Relaxed structures: PbRu2SnO6

In PbRu2SnO6 at 8 GPa, every Pb atom was replaced by Sr or Ba. Each began in the structure of PbRu2SnO6, and the atoms and the lattice relaxed at 8 GPa within its symmetry.

SrRu2SnO6 (P4/mmm), at 8 GPa, relaxed in LDA (Quantum ESPRESSO):
{"group": "P4/mmm", "cell": {"a": 3.834, "c": 7.624}, "sites": [["O", "1a", 0, 0, 0], ["O", "1b", 0, 0, 0.5], ["O", "4i", 0, 0.5, 0.2451], ["Ru", "2g", 0, 0, 0.2511], ["Sn", "1c", 0.5, 0.5, 0], ["Sr", "1d", 0.5, 0.5, 0.5]]}

BaRu2SnO6 (P4/mmm), at 8 GPa, relaxed in LDA (Quantum ESPRESSO):
{"group": "P4/mmm", "cell": {"a": 3.891, "c": 7.583}, "sites": [["Ba", "1d", 0.5, 0.5, 0.5], ["O", "1a", 0, 0, 0], ["O", "1b", 0, 0, 0.5], ["O", "4i", 0, 0.5, 0.2303], ["Ru", "2g", 0, 0, 0.2489], ["Sn", "1c", 0.5, 0.5, 0]]}
